Relaxed structures: Zn2SeTe

Shear strain was applied to Zn2SeTe between [1-100] and [0001]. The strain is the decrease of the right angle between them, in hundredths of a radian. Only the atoms relaxed in the strained cells.

Zn2SeTe (P3m1), +1.5% shear strain between [1-100] and [0001], relaxed in PBEsol (VASP):
{"group": "Cm", "cell": {"a": 7.162, "b": 4.135, "c": 6.797, "beta": 90.86}, "sites": [["Se", "2a", 0.1664, 0.5, 0.3761], ["Te", "2a", 0.3322, 0, 0.8721], ["Zn", "2a", 0.1671, 0.5, 0.0167], ["Zn", "2a", 0.3342, 0, 0.4851]]}

Zn2SeTe (P3m1), +3% shear strain between [1-100] and [0001], relaxed in PBEsol (VASP):
{"group": "Cm", "cell": {"a": 7.163, "b": 4.135, "c": 6.797, "beta": 91.72}, "sites": [["Se", "2a", 0.1664, 0.5, 0.3761], ["Te", "2a", 0.3308, 0, 0.8721], ["Zn", "2a", 0.1674, 0.5, 0.0167], ["Zn", "2a", 0.3353, 0, 0.4851]]}

Zn2SeTe (P3m1), +4.5% shear strain between [1-100] and [0001], relaxed in PBEsol (VASP):
{"group": "Cm", "cell": {"a": 7.164, "b": 4.135, "c": 6.798, "beta": 92.58}, "sites": [["Se", "2a", 0.1666, 0.5, 0.3761], ["Te", "2a", 0.3294, 0, 0.872], ["Zn", "2a", 0.1675, 0.5, 0.0167], ["Zn", "2a", 0.3366, 0, 0.4852]]}
